Crystal record: Ni8CuAu3 (P-6m2)

This crystal was built from Ni8AgIn3 (P-6m2; itself made from Ni2In by substitution) by replacing In by Au, then replacing Ag by Cu.

How was it computed?
The geometry is from r2SCAN (VASP, 500 eV cutoff) under symmetry constraints. Values from PBEsol (VASP) and the machine-learned potential PET-OMat-S follow a separate relaxation.

Computing times, on virtual CPUs of a shared Intel Xeon server
Method | k-points | One run
r2SCAN (VASP) | 8×8×3 | not given
PBEsol (VASP) | 8×8×3 | not given
LAK (VASP) | 8×8×3 | not given
PET-OMat-S | n/a | under 1 s on 1 CPU
PBEsol+DMFT (w2dynamics) | 12×12×4 | 22 min on 16 CPUs
One run is the wall time to compute the 12-atom cell from scratch, at fixed geometry with those k-points, plus any analysis of its bands, orbitals and charges, which differs between methods. DMFT's k-points and times are for primitive cells, which can have fewer atoms, and one run covers its bands and all the iterations of its loop.

A machine-learned potential finds that this structure, once disturbed, distorts and gains at least 127 meV per atom. r2SCAN tends to overstate a metal's moments. Optical values are for the mean permittivity over polarisations, from direct transitions, broadened by 0.1 eV or more, and lack excitons, local fields and phonons. They have a k-mesh of their own (12×12×4), which can leave them a few per cent off. Free electrons have Gaussian fillings of 0.2 eV here, and an assumed damping of 0.1 eV. In tests on known metals, the reflectance of orange or red light was typically 5 points off, but up to 30 in coloured ones such as copper and gold. The spins were started parallel, and another order may lie lower.

Where are the atoms?
The crystal is hexagonal (P-6m2). Its primitive cell in extended XYZ format, in Å:
12
Lattice="4.2052 0 0 -2.1026 3.6418 0 0 0 9.9987" pbc="T T T"
Ni 2.103 1.214 8.734
Ni 2.103 1.214 6.184
Ni 0 2.428 0
Ni 0 0 7.363
Ni 2.103 1.214 3.815
Ni 2.103 1.214 1.264
Ni 0 2.428 4.999
Ni 0 0 2.635
Cu 0 0 4.999
Au 0 2.428 7.496
Au 0 0 0
Au 0 2.428 2.502

What does the calculation predict?
Property | Method and value
Formation energy (eV/atom) | r2SCAN gives 0.237, PBEsol gives 0.220, PET-OMat-S gives 0.214
Spin moment per atom (μB) | r2SCAN gives 0.44, PBEsol gives 0.27
Volume per atom (Å³) | r2SCAN gives 12.76, PBEsol gives 12.43, PET-OMat-S gives 12.96
Reflectance at 589 nm (%) | r2SCAN gives 65.3, PBEsol gives 65.1

It has no band gap in r2SCAN, and the states at the Fermi level are mainly Ni d. Dynamical mean-field theory (PBEsol+DMFT in w2dynamics; U = 8.5 eV and J = 0.93 eV on Ni d) describes the paramagnet at 600 K. Such results depend on U and J. The paramagnet is a Fermi liquid. It has a mass enhancement of 2.8 and no large unscreened d moment.

What is known of its stability?
At 0 K, PET-OMat-S finds it unstable against strain. In r2SCAN it is unstable against its elements.